Relaxed structures: ZrTi5N6

Films of ZrTi5N6 with (010) faces were cut to different thicknesses. Each has the bulk's composition, and bare surfaces. Indices refer to the conventional cell of the ordered crystal (C2/m). On the cubic axes of the simpler crystal in which Zr and Ti aren't told apart, (010) is of the type {110}. The in-plane lattice was held at the bulk's, and all atoms relaxed.

ZrTi5N6 (C2/m), relaxed in PBE (Quantum ESPRESSO):
{"group": "C2/m", "cell": {"a": 5.285, "b": 9.156, "c": 5.285, "beta": 109.51}, "sites": [["N", "4i", 0.2429, 0.5, 0.2555], ["N", "8j", 0.2436, 0.3292, 0.7437], ["Ti", "2d", 0, 0.5, 0.5], ["Ti", "4g", 0, 0.3328, 0], ["Ti", "4h", 0, 0.1696, 0.5], ["Zr", "2a", 0, 0, 0]]}

The (010) surface of ZrTi5N6 (C2/m), 4.6 Å film, relaxed in PBE (Quantum ESPRESSO):
12
Lattice="5.2849 -0.0001 0 -1.765 4.9814 0 0 0 16.1294" pbc="T T F"
N 3.491 1.201 6.543
N 0.029 3.78 6.543
Ti 0 0 6.714
Ti 1.76 2.491 6.714
Ti 2.642 0 8.065
N 0.923 1.215 8.065
Zr -0.883 2.491 8.065
N 2.596 3.767 8.065
Ti 0 0 9.416
Ti 1.76 2.491 9.416
N 3.491 1.201 9.586
N 0.029 3.78 9.586

The (010) surface of ZrTi5N6 (C2/m), 9.2 Å film, relaxed in PBE (Quantum ESPRESSO):
24
Lattice="5.2846 -0.0001 0 -1.765 4.9817 0 0 0 20.7101" pbc="T T F"
N 3.491 1.202 6.557
N 0.029 3.78 6.557
Ti 0 0 6.727
Ti 1.76 2.491 6.734
Ti 2.642 0 7.927
N 0.925 1.212 8.046
Zr -0.883 2.491 8.016
N 2.595 3.769 8.046
Ti 0 0 9.559
N 3.506 1.214 9.641
Ti 1.76 2.491 9.594
N 0.014 3.767 9.641
Ti 2.642 0 11.117
N 0.896 1.276 11.069
N 2.623 3.705 11.069
Ti -0.883 2.491 11.151
Zr 0 0 12.694
N 3.478 1.278 12.664
N 0.042 3.703 12.664
Ti 1.76 2.491 12.783
Ti 2.642 0 13.977
Ti -0.883 2.491 13.983
N 0.912 1.289 14.153
N 2.608 3.693 14.153

The (010) surface of ZrTi5N6 (C2/m), 13.7 Å film, relaxed in PBE (Quantum ESPRESSO):
36
Lattice="5.2846 -0.0001 0 -1.765 4.9817 0 0 0 25.2909" pbc="T T F"
N 3.492 1.202 6.565
N 0.028 3.78 6.565
Ti 0 0 6.738
Ti 1.76 2.491 6.743
Ti 2.642 0 7.928
N 0.926 1.212 8.045
Zr -0.883 2.491 8.023
N 2.593 3.769 8.045
Ti 0 0 9.578
Ti 1.76 2.491 9.605
N 3.504 1.214 9.65
N 0.015 3.767 9.65
Ti 2.642 0 11.133
N 0.899 1.279 11.085
N 2.621 3.703 11.085
Ti -0.883 2.491 11.17
Zr 0 0 12.645
N 3.479 1.275 12.645
Ti 1.76 2.491 12.645
N 0.041 3.707 12.645
Ti -0.883 2.491 14.121
Ti 2.642 0 14.158
N 0.899 1.279 14.206
N 2.621 3.703 14.206
N 3.504 1.214 15.64
N 0.015 3.767 15.64
Ti 0 0 15.713
Ti 1.76 2.491 15.686
N 0.926 1.212 17.246
N 2.593 3.769 17.246
Zr -0.883 2.491 17.268
Ti 2.642 0 17.363
Ti 1.76 2.491 18.548
Ti 0 0 18.552
N 3.492 1.202 18.725
N 0.028 3.78 18.725
